Relaxed structures: Bi5SbSe2Te7

In Bi5SbSe2Te7, one Se atom in 4 (next to 6 Bi) was replaced by P, Br or I. All runs used one cell of 30 atoms, in which the atoms and the lattice relaxed.

Bi5SbSe2Te7 (P1), relaxed in SCAN+rVV10 (VASP):
30
Lattice="-0.0023 8.626 -0.0039 4.9917 0.0033 -10.2388 -11.211 2.1595 0.0096" pbc="T T T"
Bi -4.971 4.322 -8.404
Bi -4.972 8.635 -8.406
Bi -1.295 2.164 -8.348
Bi 2.535 4.316 -8.266
Bi -1.296 6.477 -8.349
Bi 2.534 8.629 -8.268
Te -3.782 2.167 -6.609
Te -0.018 4.322 -6.599
Te -3.783 6.48 -6.611
Te -0.019 8.635 -6.601
Te -7.381 4.322 -6.53
Te -7.382 8.635 -6.532
Te 1.299 2.151 -3.654
Te 1.298 6.464 -3.656
Te -6.218 2.152 -3.635
Te -2.558 4.313 -3.603
Te -6.219 6.465 -3.637
Te -2.559 8.626 -3.605
Bi -8.703 2.154 -1.856
Bi -1.206 2.158 -1.894
Sb -5.019 4.314 -1.936
Bi -8.705 6.467 -1.858
Bi -1.207 6.471 -1.896
Sb -5.021 8.627 -1.938
Se -0.005 0.002 -0.022
Te -3.746 2.154 -0.017
Se -7.467 4.315 -0.007
Se -0.006 4.315 -0.024
Te -3.747 6.467 -0.019
Se -7.468 8.628 -0.009

Bi5SbSe2Te7 (P1), relaxed in HSE06+D3(BJ) (our DFT code):
30
Lattice="-0.0051 8.4932 -0.0011 4.9054 -0.0017 -9.8918 -11.0372 2.13 0.0006" pbc="T T T"
Bi -4.901 4.248 -8.088
Bi -4.903 8.495 -8.088
Bi -1.285 2.126 -8.023
Bi 2.492 4.248 -7.957
Bi -1.287 6.373 -8.024
Bi 2.489 8.495 -7.958
Te -3.739 2.13 -6.301
Te -0.024 4.251 -6.292
Te -3.742 6.377 -6.302
Te -0.026 8.498 -6.292
Te -7.284 4.256 -6.238
Te -7.287 8.502 -6.238
Te -6.123 2.124 -3.596
Te 1.289 2.118 -3.605
Te -2.524 4.246 -3.57
Te -6.125 6.371 -3.597
Te 1.286 6.364 -3.606
Te -2.527 8.492 -3.571
Bi -1.182 2.121 -1.873
Sb -4.942 4.251 -1.937
Bi -1.184 6.368 -1.873
Sb -4.944 8.497 -1.937
Bi -8.564 2.129 -1.813
Bi -8.566 6.376 -1.814
Te -3.698 2.125 -0.029
Se -7.349 4.249 -0.006
Se -0.016 4.25 -0.023
Te -3.701 6.372 -0.03
Se -7.352 8.496 -0.006
Se -0.018 8.497 -0.024

Bi5SbSe2Te7 (P1), relaxed in LDA (CP2K):
30
Lattice="-0.0036 8.5908 0.0023 4.962 -0.0049 -9.8866 -11.1669 2.1524 0" pbc="T T T"
Bi -4.956 4.294 -8.098
Bi -4.958 8.589 -8.097
Bi -1.301 2.146 -8.016
Bi 2.526 4.294 -7.957
Bi -1.303 6.441 -8.015
Bi 2.524 8.589 -7.956
Te -3.784 2.147 -6.305
Te -0.02 4.292 -6.285
Te -3.786 6.442 -6.304
Te -0.022 8.588 -6.284
Te -7.367 4.299 -6.24
Te -7.368 8.594 -6.239
Te -6.211 2.149 -3.598
Te 1.302 2.145 -3.599
Te -2.542 4.297 -3.569
Te -6.213 6.445 -3.597
Te 1.301 6.441 -3.598
Te -2.544 8.592 -3.568
Bi -1.193 2.145 -1.87
Sb -5.012 4.299 -1.916
Bi -1.195 6.44 -1.869
Sb -5.014 8.594 -1.914
Bi -8.672 2.151 -1.802
Bi -8.674 6.447 -1.801
Se -0.007 0.003 -0.021
Te -3.743 2.15 -0.028
Se -7.429 4.296 -0.008
Se -0.009 4.298 -0.02
Te -3.745 6.445 -0.027
Se -7.43 8.592 -0.007

P substituting for Se (next to 6 Bi) in Bi5SbSe2Te7 (P1), 1 in 4, relaxed in r2SCAN+D3(BJ) (our DFT code):
30
Lattice="0.0115 8.5446 0.0279 5.0223 -0.0256 -10.341 -11.1767 2.1212 0.0677" pbc="T T T"
Se -2.444 4.232 -10.246
Se -2.46 8.504 -10.229
Bi -4.92 4.286 -8.489
Bi -4.917 8.441 -8.506
Bi -1.287 2.106 -8.355
Bi 2.644 4.235 -8.425
Bi -1.253 6.36 -8.365
Bi 2.569 8.513 -8.277
Te -3.76 2.092 -6.674
Te 0.086 4.23 -6.677
Te -3.73 6.371 -6.639
Te 0.049 8.5 -6.616
Te -7.311 4.226 -6.544
Te -7.307 8.461 -6.534
Te -6.212 2.151 -3.664
Te 1.294 2.162 -3.613
Te -2.522 4.279 -3.593
Te -6.221 6.406 -3.616
Te 1.306 6.396 -3.605
Te -2.498 8.566 -3.584
Sb -4.903 8.525 -2.071
Sb -4.949 4.286 -2.016
Bi -8.682 2.123 -1.796
Bi -1.14 2.216 -1.787
Bi -1.123 6.339 -1.784
Bi -8.808 6.402 -1.611
Se 0.014 0.006 -0.038
Te -3.768 2.119 -0.015
P 0.019 4.283 -0.043
Te -3.761 6.417 -0.013

P substituting for Se (next to 6 Bi) in Bi5SbSe2Te7 (P1), 1 in 4, relaxed in rVV10 (our DFT code):
30
Lattice="0.0026 8.7445 0.0066 5.0964 -0.0061 -10.2397 -11.4249 2.1827 0.0225" pbc="T T T"
Se -2.523 4.36 -10.198
Se -2.544 8.734 -10.19
Bi -5.069 4.432 -8.418
Bi -5.061 8.685 -8.428
Bi 2.684 4.362 -8.333
Bi -1.315 6.538 -8.263
Bi -1.342 2.19 -8.244
Bi 2.586 8.739 -8.193
Te -3.886 2.179 -6.56
Te -7.509 4.37 -6.457
Te 0.037 4.364 -6.535
Te -3.857 6.56 -6.526
Te -7.512 8.715 -6.454
Te -0.002 8.732 -6.49
Te -6.358 2.191 -3.731
Te 1.325 2.202 -3.673
Te -2.581 4.366 -3.679
Te -6.382 6.544 -3.695
Te 1.329 6.542 -3.676
Te -2.559 8.749 -3.669
Sb -5.08 4.382 -2.056
Sb -5.039 8.723 -2.115
Bi -8.877 2.181 -1.854
Bi -1.165 2.267 -1.832
Bi -1.162 6.486 -1.85
Bi -8.997 6.562 -1.702
Te -3.848 2.173 -0.023
P -0.004 4.368 -0.046
Te -3.845 6.568 -0.028
Se 0 8.746 -0.021

P substituting for Se (next to 6 Bi) in Bi5SbSe2Te7 (P1), 1 in 4, relaxed in SCAN+rVV10 (VASP):
30
Lattice="0.0185 8.5467 0.0449 5.0266 -0.0425 -10.197 -11.1703 2.1127 0.078" pbc="T T T"
Se -2.408 4.209 -10.114
Se -2.415 8.487 -10.095
Bi -4.901 8.403 -8.368
Bi 2.671 4.221 -8.299
Bi -4.906 4.253 -8.335
Bi -1.272 2.089 -8.193
Bi -1.237 6.339 -8.217
Bi 2.583 8.497 -8.116
Te -3.748 2.059 -6.52
Te 0.103 4.214 -6.522
Te -3.711 6.346 -6.484
Te -7.28 4.195 -6.377
Te -7.262 8.419 -6.364
Te 0.061 8.474 -6.447
Te -6.217 2.161 -3.661
Te 1.284 2.172 -3.622
Te -2.529 4.288 -3.574
Te -6.233 6.409 -3.598
Te 1.304 6.399 -3.604
Te -2.5 8.577 -3.553
Sb -4.968 4.281 -1.953
Sb -4.925 8.532 -2
Bi -8.682 2.117 -1.802
Bi -1.148 2.211 -1.787
Bi -1.125 6.339 -1.769
Bi -8.796 6.395 -1.607
Se 0.011 0.011 -0.032
Te -3.762 2.108 0.004
P 0.01 4.285 -0.019
Te -3.748 6.422 0.012

P substituting for Se (next to 6 Bi) in Bi5SbSe2Te7 (P1), 1 in 4, relaxed in HSE06+D3(BJ) (our DFT code):
30
Lattice="-0.0272 8.4072 -0.0055 4.8932 -0.0088 -9.8818 -10.9808 2.1373 0.0169" pbc="T T T"
Se -2.422 4.221 -9.854
Se -2.447 8.426 -9.856
Bi 2.561 4.2 -8.06
Bi -4.884 4.292 -8.118
Bi -4.893 8.377 -8.147
Bi -1.294 6.313 -7.965
Bi -1.305 2.131 -7.944
Bi 2.451 8.409 -7.916
Te -3.746 2.134 -6.287
Te 0.035 4.226 -6.276
Te -3.734 6.35 -6.259
Te -7.234 4.267 -6.198
Te -7.244 8.433 -6.206
Te -0.031 8.429 -6.232
Te -6.109 2.112 -3.65
Te 1.271 2.106 -3.59
Te -2.502 4.191 -3.592
Te -6.157 6.304 -3.618
Te 1.262 6.27 -3.599
Te -2.491 8.401 -3.575
Sb -4.889 8.401 -2.052
Sb -4.909 4.227 -2.001
Bi -8.529 2.122 -1.808
Bi -1.133 2.17 -1.785
Bi -1.136 6.223 -1.797
Bi -8.659 6.333 -1.656
Te -3.714 2.102 -0.034
P -0.013 4.206 -0.042
Te -3.722 6.329 -0.044
Se -0.032 8.409 -0.034

P substituting for Se (next to 6 Bi) in Bi5SbSe2Te7 (P1), 1 in 4, relaxed in LDA (CP2K):
30
Lattice="-0.0055 8.5134 0.0063 4.9434 -0.0107 -9.8974 -11.1211 2.1356 0.0035" pbc="T T T"
Se -2.457 4.247 -9.885
Se -2.475 8.506 -9.882
Bi -4.955 4.32 -8.161
Bi -4.951 8.458 -8.171
Bi 2.613 4.247 -8.074
Bi -1.326 2.134 -7.974
Bi -1.306 6.366 -7.995
Bi 2.507 8.509 -7.935
Te -3.806 2.128 -6.322
Te 0.017 4.251 -6.297
Te -3.783 6.394 -6.29
Te -0.022 8.502 -6.256
Te -7.321 4.267 -6.234
Te -7.325 8.496 -6.233
Te -6.196 2.14 -3.639
Te 1.291 2.141 -3.586
Te -2.521 4.248 -3.581
Te -6.227 6.376 -3.606
Te 1.289 6.366 -3.588
Te -2.503 8.513 -3.566
Sb -4.972 4.267 -1.958
Sb -4.943 8.501 -2.011
Bi -8.646 2.131 -1.804
Bi -1.141 2.198 -1.783
Bi -1.144 6.316 -1.795
Bi -8.747 6.396 -1.68
Te -3.753 2.122 -0.034
P -0.011 4.252 -0.028
Te -3.752 6.399 -0.035
Se -0.009 8.515 -0.015

Br substituting for Se (next to 6 Bi) in Bi5SbSe2Te7 (P1), 1 in 4, relaxed in r2SCAN+D3(BJ) (our DFT code):
30
Lattice="0.0023 8.6246 -0.0018 5.0573 0.0032 -10.2207 -11.4606 2.1533 -0.0426" pbc="T T T"
Bi -1.306 2.145 -8.417
Bi -5.079 4.243 -8.38
Bi -1.342 6.48 -8.386
Bi -5.089 8.696 -8.363
Bi 2.577 8.622 -8.292
Bi 2.46 4.323 -8.132
Te -3.887 6.471 -6.685
Te -0.037 8.629 -6.664
Te -3.866 2.16 -6.649
Te -7.582 4.298 -6.598
Te -0.1 4.312 -6.598
Te -7.59 8.646 -6.594
Te -6.37 2.143 -3.571
Te 1.347 2.138 -3.615
Te -2.656 4.314 -3.595
Te -6.334 6.473 -3.622
Te 1.34 6.48 -3.607
Te -2.664 8.618 -3.64
Bi -1.281 2.076 -2.033
Bi -8.809 6.457 -1.974
Bi -1.289 6.55 -2.01
Sb -5.148 4.297 -1.929
Sb -5.198 8.645 -1.877
Bi -8.924 2.162 -1.837
Te -3.809 2.167 -0.038
Se -7.629 4.307 -0.035
Br -0.037 4.31 -0.024
Te -3.81 6.455 -0.026
Se -7.599 8.624 -0.043
Se -0.017 8.627 -0.039

Br substituting for Se (next to 6 Bi) in Bi5SbSe2Te7 (P1), 1 in 4, relaxed in rVV10 (our DFT code):
30
Lattice="0.0042 8.8617 -0.0042 5.1488 0.0071 -10.1664 -11.5932 2.21 -0.0063" pbc="T T T"
Bi -1.306 2.207 -8.301
Bi -5.11 4.363 -8.271
Bi -1.339 6.66 -8.278
Bi -5.116 8.931 -8.246
Bi 2.628 8.864 -8.185
Bi 2.524 4.444 -8.041
Te -3.886 2.219 -6.496
Te -0.076 4.433 -6.458
Te -3.91 6.641 -6.532
Te -0.018 8.866 -6.514
Te -7.646 4.424 -6.436
Te -7.651 8.882 -6.43
Te 1.357 2.204 -3.694
Te -2.652 4.435 -3.66
Te -6.408 6.647 -3.679
Te 1.358 6.662 -3.687
Te -2.664 8.855 -3.704
Te -6.449 2.204 -3.634
Bi -1.277 2.136 -2.051
Sb -5.192 4.415 -1.965
Bi -8.914 6.634 -1.978
Bi -1.282 6.724 -2.023
Sb -5.241 8.879 -1.919
Bi -9.02 2.216 -1.846
Te -3.854 2.226 -0.02
Se -7.724 4.429 -0.009
Br -0.028 4.427 -0.022
Te -3.853 6.634 -0.015
Se -7.694 8.861 -0.021
Se -0.013 8.86 -0.035

Br substituting for Se (next to 6 Bi) in Bi5SbSe2Te7 (P1), 1 in 4, relaxed in SCAN+rVV10 (VASP):
30
Lattice="0.005 8.6215 -0.0032 5.0587 0.0064 -10.0936 -11.4578 2.1489 -0.0398" pbc="T T T"
Bi -1.29 2.148 -8.29
Bi -5.073 4.236 -8.262
Bi -1.33 6.475 -8.259
Bi 2.586 8.614 -8.175
Bi -5.073 8.696 -8.232
Bi 2.469 4.318 -8.005
Te -3.877 6.464 -6.556
Te -3.852 2.167 -6.519
Te -7.569 4.291 -6.467
Te -0.091 4.311 -6.462
Te -7.577 8.639 -6.456
Te -0.026 8.627 -6.535
Te -6.374 2.139 -3.574
Te 1.341 2.139 -3.631
Te -2.656 4.315 -3.589
Te -6.331 6.466 -3.624
Te 1.333 6.483 -3.624
Te -2.676 8.62 -3.645
Bi -1.291 2.077 -2.031
Bi -8.81 6.455 -1.985
Bi -1.297 6.555 -2.015
Bi -8.928 2.159 -1.851
Sb -5.167 4.293 -1.891
Sb -5.205 8.636 -1.845
Te -3.798 2.165 -0.033
Se -7.619 4.307 -0.045
Br -0.03 4.316 -0.028
Te -3.806 6.446 -0.026
Se -7.6 8.616 -0.041
Se -0.01 8.624 -0.034

Br substituting for Se (next to 6 Bi) in Bi5SbSe2Te7 (P1), 1 in 4, relaxed in HSE06+D3(BJ) (our DFT code):
30
Lattice="0.0316 8.505 -0.0225 4.9526 0.0449 -9.7546 -11.2338 2.0845 -0.0547" pbc="T T T"
Bi -1.291 2.131 -7.984
Bi -4.98 4.186 -7.976
Bi -1.308 6.403 -7.976
Bi -4.971 8.569 -7.965
Bi 2.544 8.534 -7.874
Bi 2.43 4.292 -7.72
Te -3.801 6.377 -6.27
Te -3.794 2.134 -6.227
Te -7.427 4.233 -6.179
Te -0.09 4.274 -6.177
Te -7.42 8.517 -6.183
Te -0.018 8.527 -6.243
Te 1.324 2.123 -3.6
Te -2.593 4.252 -3.571
Te -6.181 6.367 -3.603
Te 1.335 6.407 -3.603
Te -2.593 8.494 -3.623
Te -6.238 2.101 -3.549
Bi -1.243 2.052 -1.994
Bi -8.625 6.346 -1.961
Bi -1.232 6.453 -1.978
Sb -5.041 4.227 -1.904
Sb -5.061 8.508 -1.876
Bi -8.738 2.106 -1.825
Se -7.457 4.228 -0.054
Se -7.425 8.482 -0.068
Se 0.006 8.502 -0.055
Te -3.728 2.124 -0.045
Br -0.027 4.247 -0.036
Te -3.715 6.355 -0.049

Br substituting for Se (next to 6 Bi) in Bi5SbSe2Te7 (P1), 1 in 4, relaxed in LDA (CP2K):
30
Lattice="0.0063 8.5896 -0.0022 5.0182 0.006 -9.7638 -11.3774 2.1392 -0.044" pbc="T T T"
Bi -1.307 2.136 -7.985
Bi -5.043 4.224 -7.98
Bi -1.337 6.451 -7.964
Bi -5.046 8.657 -7.956
Bi 2.56 8.589 -7.868
Bi 2.452 4.306 -7.733
Te -3.865 6.435 -6.26
Te -3.845 2.154 -6.23
Te -7.534 4.28 -6.177
Te -0.092 4.294 -6.173
Te -7.544 8.604 -6.166
Te -0.037 8.592 -6.227
Te -6.333 2.135 -3.556
Te 1.336 2.13 -3.595
Te -2.612 4.3 -3.56
Te -6.293 6.443 -3.597
Te 1.329 6.457 -3.586
Te -2.622 8.582 -3.599
Bi -1.263 2.073 -1.975
Sb -5.126 4.28 -1.879
Bi -8.749 6.429 -1.935
Bi -1.265 6.518 -1.949
Bi -8.855 2.146 -1.813
Sb -5.158 8.604 -1.847
Te -3.786 2.154 -0.041
Se -7.558 4.288 -0.044
Br -0.024 4.294 -0.023
Te -3.793 6.43 -0.033
Se -7.553 8.584 -0.039
Se -0.006 8.59 -0.029

I substituting for Se (next to 6 Bi) in Bi5SbSe2Te7 (P1), 1 in 4, relaxed in r2SCAN+D3(BJ) (our DFT code):
30
Lattice="0.0083 8.6532 -0.006 5.0688 0.0115 -10.2603 -11.4736 2.1525 -0.0379" pbc="T T T"
Bi -1.298 2.156 -8.453
Bi -5.046 4.215 -8.358
Bi -1.335 6.506 -8.434
Bi 2.599 8.656 -8.345
Bi -5.056 8.765 -8.338
Bi 2.435 4.345 -8.111
Te -3.87 6.492 -6.717
Te -0.018 8.659 -6.718
Te -3.809 2.169 -6.603
Te -7.588 4.299 -6.618
Te -0.143 4.334 -6.61
Te -7.595 8.685 -6.614
Te -6.29 6.491 -3.657
Te -2.715 8.643 -3.712
Te -6.383 2.147 -3.56
Te 1.355 2.133 -3.633
Te -2.668 4.329 -3.599
Te 1.351 6.516 -3.626
Bi -1.31 2.044 -2.095
Bi -1.313 6.614 -2.063
Bi -8.78 6.471 -2.035
Sb -5.151 4.308 -1.933
Sb -5.203 8.67 -1.878
Bi -8.941 2.165 -1.825
Te -3.811 2.175 -0.038
Se -7.646 4.317 -0.032
I -0.036 4.324 -0.023
Te -3.801 6.468 -0.026
Se -7.601 8.646 -0.047
Se -0.009 8.654 -0.045

I substituting for Se (next to 6 Bi) in Bi5SbSe2Te7 (P1), 1 in 4, relaxed in rVV10 (our DFT code):
30
Lattice="0.0029 8.8883 -0.0041 5.1687 0.0063 -10.1901 -11.6404 2.2183 -0.0072" pbc="T T T"
Bi -1.302 2.214 -8.328
Bi -1.339 6.682 -8.308
Bi -5.103 4.337 -8.24
Bi 2.646 8.89 -8.22
Bi -5.111 9.004 -8.214
Bi 2.489 4.457 -8.005
Te -3.913 6.668 -6.562
Te -0.012 8.894 -6.556
Te -3.849 2.234 -6.454
Te -0.122 4.449 -6.455
Te -7.683 4.425 -6.449
Te -7.688 8.92 -6.443
Te -2.734 8.877 -3.764
Te 1.367 2.192 -3.702
Te -2.679 4.449 -3.656
Te -6.389 6.668 -3.711
Te 1.368 6.688 -3.694
Te -6.48 2.209 -3.619
Bi -1.314 2.102 -2.111
Bi -1.318 6.789 -2.081
Sb -5.219 4.428 -1.964
Bi -8.908 6.654 -2.035
Sb -5.276 8.907 -1.912
Bi -9.064 2.225 -1.836
Te -3.867 2.236 -0.021
Se -7.762 4.441 -0.011
I -0.035 4.443 -0.021
Te -3.86 6.648 -0.012
Se -7.726 8.884 -0.022
Se -0.014 8.89 -0.037

I substituting for Se (next to 6 Bi) in Bi5SbSe2Te7 (P1), 1 in 4, relaxed in SCAN+rVV10 (VASP):
30
Lattice="0.0122 8.6506 -0.0075 5.0695 0.0156 -10.1258 -11.4737 2.1467 -0.0376" pbc="T T T"
Bi -1.283 2.156 -8.329
Bi -1.325 6.503 -8.298
Bi -5.047 4.212 -8.221
Bi 2.609 8.648 -8.211
Bi -5.05 8.771 -8.204
Bi 2.434 4.341 -7.989
Te -3.86 6.49 -6.581
Te -0.008 8.658 -6.58
Te -3.794 2.173 -6.466
Te -7.583 4.296 -6.48
Te -0.135 4.331 -6.474
Te -7.587 8.672 -6.474
Te -6.282 6.484 -3.665
Te -2.725 8.639 -3.719
Te -6.393 2.145 -3.562
Te 1.35 2.132 -3.65
Te -2.665 4.331 -3.597
Te 1.347 6.523 -3.637
Bi -1.325 2.046 -2.103
Bi -8.782 6.466 -2.059
Bi -1.321 6.615 -2.062
Sb -5.173 4.304 -1.892
Sb -5.214 8.663 -1.853
Bi -8.95 2.164 -1.828
Se -7.599 8.638 -0.051
Te -3.801 2.168 -0.037
Se -7.625 4.316 -0.047
I -0.023 4.323 -0.028
Te -3.802 6.465 -0.026
Se 0.004 8.652 -0.033

I substituting for Se (next to 6 Bi) in Bi5SbSe2Te7 (P1), 1 in 4, relaxed in HSE06+D3(BJ) (our DFT code):
30
Lattice="0.0269 8.5433 -0.0208 4.9652 0.0402 -9.7852 -11.2385 2.1004 -0.042" pbc="T T T"
Bi -1.282 2.139 -8.004
Bi -1.304 6.433 -8.009
Bi -4.948 4.163 -7.947
Bi 2.558 8.568 -7.907
Bi -4.937 8.652 -7.922
Bi 2.394 4.309 -7.696
Te -3.785 6.403 -6.292
Te -0.01 8.561 -6.277
Te -3.74 2.155 -6.169
Te -7.425 4.247 -6.185
Te -0.135 4.295 -6.176
Te -7.419 8.566 -6.185
Te -2.643 8.525 -3.683
Te 1.325 2.12 -3.614
Te -2.6 4.278 -3.56
Te -6.14 6.397 -3.632
Te 1.337 6.441 -3.612
Te -6.244 2.116 -3.537
Bi -1.273 2.021 -2.046
Bi -8.587 6.375 -2.001
Bi -1.254 6.528 -2.019
Sb -5.041 4.248 -1.896
Sb -5.07 8.546 -1.877
Bi -8.747 2.122 -1.812
Se -7.434 8.52 -0.065
Se 0.003 8.54 -0.053
Te -3.728 2.14 -0.038
Se -7.469 4.252 -0.047
I -0.029 4.268 -0.03
Te -3.711 6.381 -0.042

I substituting for Se (next to 6 Bi) in Bi5SbSe2Te7 (P1), 1 in 4, relaxed in LDA (CP2K):
30
Lattice="0.0131 8.6183 -0.0063 5.0299 0.015 -9.7999 -11.3949 2.1374 -0.0416" pbc="T T T"
Bi -1.302 2.146 -8.016
Bi -5.017 4.197 -7.963
Bi -1.332 6.477 -8.007
Bi 2.581 8.623 -7.913
Bi -5.016 8.725 -7.934
Bi 2.423 4.326 -7.715
Te -3.851 6.455 -6.291
Te -0.022 8.622 -6.274
Te -3.797 2.167 -6.188
Te -7.543 4.281 -6.196
Te -0.135 4.315 -6.181
Te -7.549 8.639 -6.188
Te -2.67 8.605 -3.669
Te -6.347 2.138 -3.55
Te 1.343 2.129 -3.611
Te -2.622 4.317 -3.564
Te -6.254 6.459 -3.633
Te 1.342 6.492 -3.604
Bi -1.293 2.042 -2.032
Bi -8.722 6.443 -1.987
Bi -1.286 6.584 -2.002
Sb -5.132 4.292 -1.883
Sb -5.165 8.628 -1.853
Bi -8.873 2.149 -1.808
Te -3.792 2.16 -0.04
Se -7.572 4.298 -0.046
I -0.025 4.309 -0.021
Te -3.788 6.444 -0.033
Se -7.554 8.606 -0.045
Se 0.003 8.618 -0.032
